Relaxed structures: Tl6SBr4

One point defect at a time was put into Tl6SBr4: S vacancy; Br vacancy. The perfect cell has 44 atoms. Its lattice was held, and the atoms relaxed.

A neutral S vacancy in Tl6SBr4 (P4/mnc), 44-atom cell, relaxed in r2SCAN:
{"group": "I4/m", "cell": {"a": 12.462, "c": 18.885}, "sites": [["Br", "16i", 0.0819, 0.7504, 0.1244], ["Br", "16i", 0.083, 0.7499, 0.375], ["S", "2b", 0, 0, 0.5], ["S", "4d", 0, 0.5, 0.25], ["Tl", "4e", 0, 0, 0.1363], ["Tl", "4e", 0, 0, 0.3464], ["Tl", "8g", 0, 0.5, 0.0981], ["Tl", "8h", 0.1004, 0.1987, 0], ["Tl", "8h", 0.107, 0.2109, 0.5], ["Tl", "16i", 0.1044, 0.2866, 0.2501]]}

A neutral S vacancy in Tl6SBr4 (P4/mnc), 44-atom cell, relaxed in PBEsol:
{"group": "I4/m", "cell": {"a": 12.155, "c": 18.55}, "sites": [["Br", "16i", 0.0831, 0.7501, 0.1248], ["Br", "16i", 0.0845, 0.75, 0.3751], ["S", "2b", 0, 0, 0.5], ["S", "4d", 0, 0.5, 0.25], ["Tl", "4e", 0, 0, 0.1386], ["Tl", "4e", 0, 0, 0.3449], ["Tl", "8g", 0, 0.5, 0.0965], ["Tl", "8h", 0.1002, 0.1993, 0], ["Tl", "8h", 0.1071, 0.2138, 0.5], ["Tl", "16i", 0.105, 0.284, 0.2504]]}

A neutral Br vacancy in Tl6SBr4 (P4/mnc), 44-atom cell, relaxed in r2SCAN:
{"group": "C2", "cell": {"a": 22.627, "b": 12.462, "c": 12.462, "beta": 123.42}, "sites": [["Br", "2a", 0, 0.2054, 0], ["Br", "2a", 0, 0.5465, 0], ["Br", "2b", 0, 0.0371, 0.5], ["Br", "4c", 0.0002, 0.8722, 0.169], ["Br", "4c", 0.0003, 0.3737, 0.3336], ["Br", "4c", 0.247, 0.3789, 0.5799], ["Br", "4c", 0.2489, 0.878, 0.0795], ["Br", "4c", 0.2491, 0.7052, 0.748], ["Br", "4c", 0.2492, 0.0402, 0.7512], ["S", "4c", 0.1246, 0.6243, 0.8742], ["S", "4c", 0.1257, 0.1249, 0.3768], ["Tl", "4c", 0.0257, 0.6267, 0.2899], ["Tl", "4c", 0.0257, 0.1222, 0.7752], ["Tl", "4c", 0.119, 0.5236, 0.6537], ["Tl", "4c", 0.1233, 0.7292, 0.0862], ["Tl", "4c", 0.1237, 0.3375, 0.2672], ["Tl", "4c", 0.1241, 0.413, 0.9789], ["Tl", "4c", 0.125, 0.23, 0.5901], ["Tl", "4c", 0.1265, 0.0192, 0.1647], ["Tl", "4c", 0.1267, 0.9125, 0.4804], ["Tl", "4c", 0.1275, 0.8365, 0.7737], ["Tl", "4c", 0.2229, 0.6279, 0.4688], ["Tl", "4c", 0.2235, 0.1257, 0.9746]]}

A neutral Br vacancy in Tl6SBr4 (P4/mnc), 44-atom cell, relaxed in PBEsol:
{"group": "C2", "cell": {"a": 22.178, "b": 12.155, "c": 12.155, "beta": 123.23}, "sites": [["Br", "2a", 0, 0.2061, 0], ["Br", "2a", 0, 0.5458, 0], ["Br", "2b", 0, 0.0342, 0.5], ["Br", "4c", 0.0001, 0.8721, 0.168], ["Br", "4c", 0.0002, 0.3735, 0.3348], ["Br", "4c", 0.2463, 0.3798, 0.5806], ["Br", "4c", 0.2492, 0.0389, 0.7514], ["Br", "4c", 0.2492, 0.7063, 0.7481], ["Br", "4c", 0.2498, 0.8784, 0.0828], ["S", "4c", 0.1246, 0.6248, 0.8739], ["S", "4c", 0.1257, 0.1251, 0.3768], ["Tl", "4c", 0.0273, 0.1221, 0.7766], ["Tl", "4c", 0.0275, 0.6263, 0.2901], ["Tl", "4c", 0.1197, 0.522, 0.6518], ["Tl", "4c", 0.1235, 0.3398, 0.266], ["Tl", "4c", 0.1238, 0.7303, 0.0889], ["Tl", "4c", 0.1242, 0.4108, 0.9796], ["Tl", "4c", 0.1245, 0.2295, 0.5924], ["Tl", "4c", 0.1264, 0.0184, 0.1625], ["Tl", "4c", 0.1268, 0.9094, 0.4807], ["Tl", "4c", 0.1283, 0.8402, 0.7741], ["Tl", "4c", 0.2214, 0.6289, 0.4668], ["Tl", "4c", 0.2219, 0.1264, 0.973]]}
